Relaxed structures: La2YLuO6

Biaxial strain was applied to La2YLuO6 in the (100) plane. Positive strain is tensile. Indices refer to the conventional cell of the ordered crystal (Pm). The atoms and the rest of the lattice relaxed, so that the only stress is the imposed one.

La2YLuO6 (Pm), -1.6% biaxial strain in the (100) plane, relaxed in PBE:
{"group": "Pm", "cell": {"a": 6.065, "b": 3.723, "c": 6.545, "beta": 90.49}, "sites": [["La", "1a", 0.2425, 0, 0.6501], ["La", "1b", 0.7541, 0.5, 0.8481], ["Lu", "1a", 0.7445, 0, 0.3259], ["O", "1a", 0.3659, 0, 0.3197], ["O", "1a", 0.6592, 0, 0.6498], ["O", "1a", 0.9842, 0, 0.0329], ["O", "1b", 0.0168, 0.5, 0.4712], ["O", "1b", 0.3455, 0.5, 0.8459], ["O", "1b", 0.6399, 0.5, 0.183], ["Y", "1b", 0.2474, 0.5, 0.1735]]}

La2YLuO6 (Pm), -0.8% biaxial strain in the (100) plane, relaxed in PBE:
{"group": "Pm", "cell": {"a": 6.012, "b": 3.753, "c": 6.598, "beta": 90.61}, "sites": [["La", "1a", 0.2426, 0, 0.6486], ["La", "1b", 0.754, 0.5, 0.8494], ["Lu", "1a", 0.744, 0, 0.3252], ["O", "1a", 0.3657, 0, 0.3195], ["O", "1a", 0.6618, 0, 0.65], ["O", "1a", 0.9816, 0, 0.0344], ["O", "1b", 0.0195, 0.5, 0.47], ["O", "1b", 0.343, 0.5, 0.8456], ["O", "1b", 0.64, 0.5, 0.1832], ["Y", "1b", 0.2478, 0.5, 0.174]]}

La2YLuO6 (Pm), +0.8% biaxial strain in the (100) plane, relaxed in PBE:
{"group": "Pm", "cell": {"a": 5.909, "b": 3.814, "c": 6.705, "beta": 90.85}, "sites": [["La", "1a", 0.2429, 0, 0.6455], ["La", "1b", 0.7536, 0.5, 0.8522], ["Lu", "1a", 0.7437, 0, 0.3239], ["O", "1a", 0.365, 0, 0.3188], ["O", "1a", 0.6669, 0, 0.6502], ["O", "1a", 0.976, 0, 0.0372], ["O", "1b", 0.025, 0.5, 0.4677], ["O", "1b", 0.3383, 0.5, 0.8453], ["O", "1b", 0.6403, 0.5, 0.1839], ["Y", "1b", 0.2482, 0.5, 0.1752]]}

La2YLuO6 (Pm), +1.6% biaxial strain in the (100) plane, relaxed in PBE:
{"group": "Pm", "cell": {"a": 5.86, "b": 3.844, "c": 6.758, "beta": 90.97}, "sites": [["La", "1a", 0.2432, 0, 0.6439], ["La", "1b", 0.7534, 0.5, 0.8536], ["Lu", "1a", 0.7437, 0, 0.3232], ["O", "1a", 0.3644, 0, 0.3183], ["O", "1a", 0.6692, 0, 0.6503], ["O", "1a", 0.9731, 0, 0.0384], ["O", "1b", 0.028, 0.5, 0.4667], ["O", "1b", 0.3361, 0.5, 0.8453], ["O", "1b", 0.6407, 0.5, 0.1844], ["Y", "1b", 0.2482, 0.5, 0.176]]}

La2YLuO6 (Pm), +1.6% biaxial strain in the (100) plane, other dimensions held, relaxed in PBE:
{"group": "Pm", "cell": {"a": 5.96, "b": 3.844, "c": 6.758, "beta": 90.74}, "sites": [["La", "1a", 0.2453, 0, 0.6438], ["La", "1b", 0.7511, 0.5, 0.8535], ["Lu", "1a", 0.7416, 0, 0.3226], ["O", "1a", 0.3652, 0, 0.317], ["O", "1a", 0.6666, 0, 0.6493], ["O", "1a", 0.9706, 0, 0.0379], ["O", "1b", 0.0314, 0.5, 0.4681], ["O", "1b", 0.3391, 0.5, 0.8461], ["O", "1b", 0.6398, 0.5, 0.1855], ["Y", "1b", 0.2492, 0.5, 0.1762]]}
